Relaxed structures: SnSi6C2Ge5

In SnSi6C2Ge5, one Ge atom in 10 (site 1 of 5) was replaced by P, As or Sb. All runs used one cell of 28 atoms, in which the atoms and the lattice relaxed.

SnSi6C2Ge5 (P1), relaxed in r2SCAN:
28
Lattice="-6.2277 1.8508 0.0195 0 7.4032 0 1.1677 -3.7017 -11.0892" pbc="T T T"
C 0.796 -1.851 -10.18
C 0.796 1.851 -10.18
Sn -1.354 -1.851 -9.585
Sn -1.354 1.85 -9.585
Si -4.666 0 -8.399
Si -4.666 3.702 -8.399
Ge -2.316 0 -8.113
Ge -2.316 3.701 -8.113
Ge -5.187 1.851 -6.999
Ge -5.187 5.552 -6.999
Si -1.141 0 -6.095
Si -1.141 3.702 -6.095
Si -4.092 1.851 -4.867
Si -4.092 5.553 -4.867
Ge -1.719 1.851 -4.777
Ge -1.719 5.553 -4.777
Ge -4.599 3.702 -3.511
Ge -4.599 7.403 -3.511
Si -0.638 1.851 -2.625
Si -0.638 5.552 -2.625
C -1.108 0 -1.72
Si -3.053 3.701 -1.674
C -1.108 3.702 -1.72
Si -3.053 7.403 -1.674
Ge -3.986 1.851 -0.58
Ge -3.986 5.552 -0.58
Si -0.118 3.702 -0.056
Si -0.118 7.403 -0.056

SnSi6C2Ge5 (P1), relaxed in PBEsol:
28
Lattice="-6.2117 1.8433 0.0143 -0.0001 7.3727 0 1.1555 -3.6864 -11.0549" pbc="T T T"
C 0.791 -1.843 -10.178
C 0.791 1.843 -10.178
Sn -1.349 -1.844 -9.562
Sn -1.349 1.843 -9.562
Si -4.662 0 -8.408
Si -4.662 3.687 -8.408
Ge -2.318 -0.001 -8.072
Ge -2.318 3.686 -8.072
Ge -5.183 1.843 -7.006
Ge -5.183 5.53 -7.006
Si -1.136 0 -6.052
Si -1.136 3.687 -6.052
Si -4.094 1.843 -4.872
Si -4.094 5.53 -4.872
Ge -1.72 1.843 -4.729
Ge -1.72 5.53 -4.729
Ge -4.599 3.686 -3.505
Ge -4.599 7.373 -3.505
Si -0.639 1.843 -2.581
Si -0.639 5.53 -2.581
C -1.101 0 -1.713
Si -3.035 3.687 -1.681
C -1.101 3.686 -1.713
Si -3.035 7.373 -1.681
Ge -3.986 1.844 -0.59
Ge -3.986 5.53 -0.59
Si -0.125 3.686 -0.053
Si -0.125 7.373 -0.053

SnSi6C2Ge5 (P1), relaxed in HSE06:
28
Lattice="-6.2231 1.8461 0.0193 0 7.3843 0 1.1664 -3.6921 -11.0845" pbc="T T T"
C 0.791 -1.846 -10.184
C 0.791 1.846 -10.184
Sn -1.345 -1.847 -9.58
Sn -1.345 1.846 -9.58
Si -4.663 0 -8.409
Si -4.663 3.692 -8.409
Ge -2.312 -0.001 -8.108
Ge -2.312 3.692 -8.108
Ge -5.187 1.846 -7.007
Ge -5.187 5.538 -7.007
Si -1.139 0 -6.086
Si -1.139 3.692 -6.086
Si -4.093 1.846 -4.872
Si -4.093 5.538 -4.872
Ge -1.72 1.846 -4.764
Ge -1.72 5.538 -4.764
Ge -4.597 3.692 -3.509
Ge -4.597 7.384 -3.509
Si -0.639 1.846 -2.612
Si -0.639 5.538 -2.612
C -1.106 0 -1.716
Si -3.046 3.692 -1.675
C -1.106 3.692 -1.716
Si -3.046 7.384 -1.675
Ge -3.983 1.846 -0.576
Ge -3.983 5.538 -0.576
Si -0.121 3.692 -0.056
Si -0.121 7.384 -0.056

SnSi6C2Ge5 (P1), relaxed in HSEsol:
28
Lattice="-6.1861 1.8325 0.0161 0 7.3299 0 1.1541 -3.6649 -11.0145" pbc="T T T"
C 0.781 -1.832 -10.124
C 0.781 1.832 -10.124
Sn -1.342 -1.833 -9.524
Sn -1.342 1.832 -9.524
Si -4.637 0 -8.361
Si -4.637 3.665 -8.361
Ge -2.302 0 -8.055
Ge -2.302 3.664 -8.055
Ge -5.159 1.833 -6.967
Ge -5.159 5.498 -6.967
Si -1.134 0 -6.044
Si -1.134 3.665 -6.044
Si -4.072 1.833 -4.848
Si -4.072 5.497 -4.848
Ge -1.712 1.833 -4.727
Ge -1.712 5.497 -4.727
Ge -4.575 3.665 -3.489
Ge -4.575 7.33 -3.489
Si -0.635 1.833 -2.591
Si -0.635 5.497 -2.591
C -1.098 0 -1.707
Si -3.028 3.665 -1.67
C -1.098 3.665 -1.707
Si -3.028 7.33 -1.67
Ge -3.963 1.833 -0.574
Ge -3.963 5.497 -0.574
Si -0.12 3.665 -0.053
Si -0.12 7.33 -0.053

P substituting for Ge (site 1 of 5) in SnSi6C2Ge5 (P1), 1 in 10, relaxed in r2SCAN:
28
Lattice="-6.1888 1.8712 0.0039 0.0002 7.4854 0.0006 1.1333 -3.7435 -10.9358" pbc="T T T"
C 0.772 -1.938 -10.025
C 0.749 1.936 -9.997
Sn -1.377 -1.869 -9.487
Sn -1.412 1.877 -9.426
Si -4.653 -0.027 -8.283
Si -4.663 3.767 -8.258
Ge -2.306 -0.031 -8.026
Ge -2.308 3.781 -8.03
Ge -5.183 1.864 -6.92
P -5.179 5.616 -6.923
Si -1.161 -0.002 -6.002
Si -1.115 3.742 -6.032
Si -4.089 5.599 -4.85
Si -4.056 1.886 -4.824
Ge -1.68 1.88 -4.712
Ge -1.693 5.603 -4.723
Ge -4.601 3.742 -3.495
Ge -4.581 7.484 -3.519
Si -0.643 5.608 -2.552
Si -0.648 1.874 -2.542
C -1.098 -0.014 -1.708
Si -3.039 3.76 -1.663
C -1.1 3.754 -1.689
Si -3.031 7.468 -1.677
Ge -3.974 1.864 -0.639
Ge -3.973 5.62 -0.59
Si -0.121 3.749 -0.011
Si -0.124 7.477 -0.034

P substituting for Ge (site 1 of 5) in SnSi6C2Ge5 (P1), 1 in 10, relaxed in PBEsol:
28
Lattice="-6.2044 1.8371 0.0299 0.0031 7.3588 0.0005 1.1808 -3.6795 -10.9423" pbc="T T T"
Si 1.057 0.007 -10.938
C 0.821 -1.885 -10.056
C 0.807 1.884 -10.029
Sn -1.327 -1.834 -9.527
Sn -1.347 1.838 -9.431
Si -4.636 -0.03 -8.288
Si -4.631 3.702 -8.267
Ge -2.3 -0.047 -7.969
Ge -2.285 3.73 -7.978
Ge -5.182 1.833 -6.916
P -5.176 5.518 -6.938
Si -1.124 -0.005 -5.96
Si -1.064 3.681 -5.994
Si -4.083 5.501 -4.881
Si -4.048 1.854 -4.832
Ge -1.679 1.853 -4.66
Ge -1.694 5.504 -4.665
Ge -4.614 3.685 -3.481
Ge -4.593 7.35 -3.51
Si -0.629 1.845 -2.504
Si -0.618 5.511 -2.513
C -1.086 -0.011 -1.698
Si -3.017 3.704 -1.672
C -1.084 3.688 -1.671
Si -3.011 7.331 -1.689
Ge -4.007 1.831 -0.656
Ge -3.997 5.525 -0.572
Si -0.124 7.35 -0.031

P substituting for Ge (site 1 of 5) in SnSi6C2Ge5 (P1), 1 in 10, relaxed in HSE06:
28
Lattice="-6.1801 1.8693 0.0002 -0.0001 7.477 0.0004 1.1254 -3.7389 -10.9076" pbc="T T T"
C 0.761 -1.932 -10.007
C 0.738 1.929 -9.978
Sn -1.375 -1.867 -9.468
Sn -1.409 1.875 -9.405
Si -4.653 -0.026 -8.276
Si -4.662 3.763 -8.251
Ge -2.303 -0.03 -8.011
Ge -2.303 3.777 -8.015
Ge -5.188 1.863 -6.914
P -5.178 5.61 -6.922
Si -1.169 -0.001 -5.977
Si -1.113 3.739 -6.014
Si -4.09 5.59 -4.854
Si -4.056 1.886 -4.821
Ge -1.679 1.882 -4.684
Ge -1.693 5.594 -4.697
Ge -4.6 3.739 -3.489
Ge -4.578 7.475 -3.516
Si -0.648 1.875 -2.512
Si -0.642 5.601 -2.525
C -1.094 -0.014 -1.703
C -1.096 3.75 -1.68
Si -3.028 3.756 -1.665
Si -3.02 7.457 -1.681
Ge -3.97 1.861 -0.644
Ge -3.971 5.614 -0.592
Si -0.126 3.746 -0.004
Si -0.129 7.468 -0.033

P substituting for Ge (site 1 of 5) in SnSi6C2Ge5 (P1), 1 in 10, relaxed in HSEsol:
28
Lattice="-6.1464 1.8546 -0.0014 0.0004 7.4198 0.0001 1.1164 -3.7098 -10.8447" pbc="T T T"
C 0.754 -1.908 -9.955
C 0.731 1.908 -9.926
Sn -1.37 -1.851 -9.42
Sn -1.403 1.857 -9.35
Si -4.629 -0.024 -8.232
Si -4.637 3.732 -8.208
Ge -2.294 -0.035 -7.957
Ge -2.292 3.751 -7.966
Ge -5.159 1.848 -6.876
P -5.153 5.567 -6.889
Si -1.108 3.71 -5.975
Si -1.159 -0.001 -5.937
Si -4.034 1.871 -4.796
Si -4.068 5.548 -4.833
Ge -1.672 1.868 -4.651
Ge -1.686 5.551 -4.663
Ge -4.579 3.712 -3.471
Ge -4.557 7.416 -3.499
Si -0.643 1.861 -2.496
Si -0.636 5.558 -2.509
C -1.087 -0.012 -1.695
Si -3.013 3.73 -1.659
C -1.088 3.721 -1.669
Si -3.005 7.399 -1.675
Ge -3.953 1.847 -0.644
Ge -3.951 5.572 -0.586
Si -0.125 3.718 -0.002
Si -0.128 7.411 -0.033

As substituting for Ge (site 1 of 5) in SnSi6C2Ge5 (P1), 1 in 10, relaxed in r2SCAN:
28
Lattice="-6.2044 1.8774 0.0073 0 7.5096 0.0003 1.1421 -3.7552 -10.986" pbc="T T T"
C 0.775 -1.912 -10.092
C 0.767 1.912 -10.077
Sn -1.37 -1.876 -9.513
Sn -1.387 1.879 -9.486
Si -4.644 0.033 -8.358
Si -4.649 3.723 -8.343
Ge -2.299 -0.015 -8.077
Ge -2.3 3.773 -8.081
As -5.182 5.635 -6.951
Ge -5.197 1.873 -6.948
Si -1.171 0.002 -6.037
Si -1.186 3.752 -6.033
Si -4.076 1.885 -4.836
Si -4.08 5.623 -4.789
Ge -1.699 1.873 -4.723
Ge -1.695 5.636 -4.732
Ge -4.611 3.739 -3.489
Ge -4.599 7.524 -3.501
Si -0.654 1.874 -2.555
Si -0.648 5.634 -2.558
C -1.104 -0.006 -1.717
Si -3.042 3.761 -1.66
C -1.104 3.76 -1.706
Si -3.039 7.503 -1.667
Ge -3.977 1.873 -0.615
Ge -3.974 5.635 -0.598
Si -0.115 3.759 -0.038
Si -0.124 7.506 -0.046

As substituting for Ge (site 1 of 5) in SnSi6C2Ge5 (P1), 1 in 10, relaxed in PBEsol:
28
Lattice="-6.2162 1.8461 0.0344 0.0018 7.3904 -0.0003 1.1918 -3.6945 -11.0013" pbc="T T T"
C 0.827 -1.868 -10.134
C 0.828 1.872 -10.122
Sn -1.313 -1.846 -9.549
Sn -1.318 1.844 -9.506
Si -4.615 0.038 -8.375
Si -4.61 3.655 -8.363
Ge -2.285 -0.024 -8.03
Ge -2.275 3.716 -8.038
As -5.173 5.544 -6.97
Ge -5.191 1.844 -6.949
Si -1.132 0.002 -6
Si -1.143 3.693 -5.998
Si -4.067 1.855 -4.846
Si -4.074 5.533 -4.812
Ge -1.698 1.844 -4.674
Ge -1.694 5.546 -4.681
Ge -4.62 3.682 -3.474
Ge -4.61 7.402 -3.489
Si -0.636 1.848 -2.52
Si -0.628 5.542 -2.523
C -1.092 -0.004 -1.708
Si -3.02 3.705 -1.668
C -1.087 3.7 -1.696
Si -3.019 7.379 -1.674
Ge -4.004 1.845 -0.619
Ge -3.994 5.545 -0.585
Si -0.117 3.7 -0.028
Si -0.127 7.387 -0.042

As substituting for Ge (site 1 of 5) in SnSi6C2Ge5 (P1), 1 in 10, relaxed in HSE06:
28
Lattice="-6.1962 1.8754 0.0037 -0.0004 7.5007 -0.0002 1.1347 -3.7501 -10.96" pbc="T T T"
C 0.764 -1.91 -10.075
C 0.754 1.911 -10.06
Sn -1.367 -1.874 -9.497
Sn -1.386 1.876 -9.467
Si -4.643 0.029 -8.353
Si -4.649 3.722 -8.337
Ge -2.294 -0.018 -8.061
Ge -2.296 3.77 -8.068
Ge -5.199 1.872 -6.946
As -5.183 5.629 -6.949
Si -1.174 0.003 -6.014
Si -1.185 3.747 -6.016
Si -4.076 1.884 -4.835
Si -4.081 5.616 -4.792
Ge -1.699 1.872 -4.696
Ge -1.694 5.628 -4.707
Ge -4.61 3.735 -3.483
Ge -4.597 7.515 -3.498
Si -0.654 1.875 -2.526
Si -0.648 5.627 -2.532
C -1.099 -0.006 -1.712
Si -3.032 3.758 -1.663
C -1.1 3.756 -1.699
Si -3.029 7.493 -1.671
Ge -3.973 1.871 -0.62
Ge -3.972 5.63 -0.6
Si -0.121 3.755 -0.032
Si -0.129 7.496 -0.045

As substituting for Ge (site 1 of 5) in SnSi6C2Ge5 (P1), 1 in 10, relaxed in HSEsol:
28
Lattice="-6.1615 1.8607 0.0024 0.0002 7.4436 -0.0002 1.1259 -3.7214 -10.8937" pbc="T T T"
C 0.758 -1.891 -10.019
C 0.749 1.893 -10.004
Sn -1.361 -1.861 -9.443
Sn -1.379 1.861 -9.412
Si -4.617 0.03 -8.305
Si -4.622 3.692 -8.289
Ge -2.284 -0.018 -8.009
Ge -2.285 3.74 -8.015
Ge -5.172 1.857 -6.906
As -5.155 5.586 -6.912
Si -1.168 0.003 -5.974
Si -1.177 3.718 -5.974
Si -4.054 1.87 -4.81
Si -4.059 5.573 -4.769
Ge -1.691 1.858 -4.662
Ge -1.686 5.585 -4.672
Ge -4.588 3.707 -3.464
Ge -4.575 7.457 -3.48
Si -0.649 1.861 -2.509
Si -0.642 5.583 -2.515
C -1.092 -0.006 -1.702
Si -3.016 3.73 -1.656
C -1.092 3.728 -1.689
Si -3.013 7.436 -1.665
Ge -3.954 1.857 -0.618
Ge -3.953 5.587 -0.596
Si -0.12 3.727 -0.029
Si -0.127 7.439 -0.043

Sb substituting for Ge (site 1 of 5) in SnSi6C2Ge5 (P1), 1 in 10, relaxed in r2SCAN:
28
Lattice="-6.2297 1.8906 0.0063 0.0011 7.5662 -0.0003 1.1444 -3.7825 -11.0761" pbc="T T T"
C 0.77 -1.858 -10.21
C 0.782 1.859 -10.222
Sn -1.37 -1.88 -9.568
Sn -1.355 1.883 -9.601
Si -4.64 0.12 -8.495
Si -4.634 3.659 -8.504
Ge -2.295 0.016 -8.166
Ge -2.286 3.77 -8.18
Ge -5.215 1.891 -7.009
Sb -5.189 5.672 -7.005
Si -1.186 0.01 -6.104
Si -1.318 3.774 -6.04
Si -4.117 1.885 -4.86
Ge -1.699 5.705 -4.753
Ge -1.738 1.86 -4.747
Si -4.067 5.681 -4.686
Ge -4.625 3.741 -3.482
Ge -4.63 7.609 -3.47
Si -0.666 1.881 -2.581
Si -0.66 5.685 -2.57
C -1.114 0.011 -1.733
Si -3.047 3.769 -1.658
C -1.111 3.77 -1.74
Si -3.051 7.579 -1.649
Ge -3.985 1.894 -0.58
Ge -3.977 5.672 -0.618
Si -0.116 3.777 -0.08
Si -0.126 7.572 -0.062

Sb substituting for Ge (site 1 of 5) in SnSi6C2Ge5 (P1), 1 in 10, relaxed in PBEsol:
28
Lattice="-6.232 1.8661 0.0255 0.0007 7.4669 0.0004 1.1788 -3.7339 -11.0753" pbc="T T T"
C 0.824 1.846 -10.256
C 0.809 -1.848 -10.243
Sn -1.318 -1.862 -9.577
Sn -1.304 1.861 -9.617
Si -4.606 0.134 -8.516
Si -4.603 3.596 -8.524
Ge -2.279 0.018 -8.121
Ge -2.277 3.715 -8.13
Ge -5.214 1.866 -7.008
Sb -5.181 5.598 -7.018
Si -1.158 0.011 -6.061
Si -1.291 3.722 -5.998
Si -4.108 1.862 -4.869
Ge -1.736 1.833 -4.691
Si -4.062 5.607 -4.697
Ge -1.694 5.632 -4.7
Ge -4.632 3.689 -3.466
Ge -4.639 7.514 -3.454
Si -0.653 1.858 -2.538
Si -0.649 5.608 -2.526
C -1.101 0.008 -1.723
Si -3.025 3.716 -1.664
C -1.096 3.724 -1.734
Si -3.03 7.482 -1.655
Ge -4.002 1.869 -0.573
Ge -3.993 5.597 -0.62
Si -0.117 3.729 -0.075
Si -0.136 7.47 -0.053

Sb substituting for Ge (site 1 of 5) in SnSi6C2Ge5 (P1), 1 in 10, relaxed in HSE06:
28
Lattice="-6.2226 1.8879 0.0048 -0.0001 7.5517 -0.0001 1.1409 -3.7757 -11.0488" pbc="T T T"
C 0.763 -1.869 -10.193
C 0.774 1.867 -10.204
Sn -1.35 1.878 -9.579
Sn -1.361 -1.877 -9.545
Si -4.636 0.112 -8.487
Si -4.633 3.663 -8.494
Ge -2.282 3.762 -8.163
Ge -2.289 0.014 -8.147
Ge -5.216 1.888 -7.01
Sb -5.193 5.663 -6.995
Si -1.185 0.01 -6.081
Si -1.318 3.766 -6.019
Si -4.116 1.882 -4.861
Ge -1.738 1.856 -4.72
Si -4.07 5.672 -4.685
Ge -1.7 5.695 -4.727
Ge -4.624 3.732 -3.476
Ge -4.63 7.598 -3.463
Si -0.664 1.878 -2.554
Si -0.661 5.675 -2.543
C -1.11 0.008 -1.726
Si -3.038 3.762 -1.659
C -1.107 3.766 -1.735
Si -3.042 7.564 -1.65
Ge -3.98 1.89 -0.579
Ge -3.976 5.661 -0.619
Si -0.121 3.771 -0.077
Si -0.129 7.557 -0.059

Sb substituting for Ge (site 1 of 5) in SnSi6C2Ge5 (P1), 1 in 10, relaxed in HSEsol:
28
Lattice="-6.1843 1.8749 0.002 0.0003 7.5006 0.0003 1.1286 -3.7508 -10.9735" pbc="T T T"
C 0.753 -1.859 -10.129
C 0.765 1.857 -10.14
Sn -1.357 -1.866 -9.481
Sn -1.347 1.865 -9.518
Si -4.608 0.112 -8.435
Si -4.605 3.637 -8.441
Ge -2.277 0.015 -8.092
Ge -2.27 3.735 -8.107
Ge -5.188 1.875 -6.969
Sb -5.163 5.625 -6.951
Si -1.18 0.01 -6.036
Si -1.313 3.74 -5.974
Si -4.093 1.869 -4.836
Ge -1.729 1.842 -4.681
Si -4.047 5.633 -4.655
Ge -1.69 5.656 -4.689
Ge -4.6 3.705 -3.456
Ge -4.606 7.548 -3.441
Si -0.659 1.865 -2.533
Si -0.657 5.635 -2.522
C -1.103 0.007 -1.714
Si -3.022 3.736 -1.651
C -1.099 3.742 -1.725
Si -3.025 7.514 -1.641
Ge -3.958 1.877 -0.574
Ge -3.955 5.622 -0.617
Si -0.121 3.746 -0.075
Si -0.129 7.505 -0.056
